BaSr3Cu2O6 (C2)

The starting structure is that of Sr2CuO3 (Immm), with 1/4 of the Sr replaced by Ba in one ordered arrangement.

VASP relaxed the cell in PBEsol, with PBE PAW potentials (O, Cu, Sr_sv, Ba_sv_GW), a 520 eV cutoff, Gaussian smearing of 0.1 eV. A copy was also relaxed with the machine-learned potential MACE-MPA-0.

Computing times, on virtual CPUs of a shared server
Method | k-points | One run
PBEsol (VASP) | 6×6×6 | 2.4 min on 6 CPUs
r2SCAN (VASP) | 6×6×6 | 8.3 min on 12 CPUs
MACE-MPA-0 | n/a | under 1 s on 1 CPU
One run is the wall time to compute the 12-atom cell from scratch, at fixed geometry with those k-points, plus any analysis of its bands, orbitals and charges, which differs between methods.

The density of states is a broadened average over interpolated bands, and can be 20% or more from the value at the Fermi level itself.

The crystal is monoclinic (C2). Its primitive cell in POSCAR format:
BaSr3Cu2O6
1.0
2.6687 -6.3063 0.0074
2.6687 6.3063 0.0074
-0.5733 0 5.3063
O Cu Sr Ba
6 2 3 1
Direct
0.512 0.0063 0.7592
0.8986 0.1014 0.5
0.0977 0.9023 0
0.9937 0.488 0.2408
0.4055 0.5945 0
0.5945 0.4055 0.5
0.2517 0.7483 0
0.7482 0.2518 0.5
0.8967 0.1033 0
0.6045 0.3955 0
0.3951 0.6049 0.5
0.1017 0.8983 0.5

At 0 K, MACE-MPA-0 finds no imaginary vibration in a supercell of 24 atoms.

Property | PBEsol | MACE-MPA-0
Formation energy (eV/atom) | −2.145 | −2.165
Bulk modulus (GPa) | n/a | 93
Density of states within 0.4 eV of E_F (states/eV per atom) | 0.13 | n/a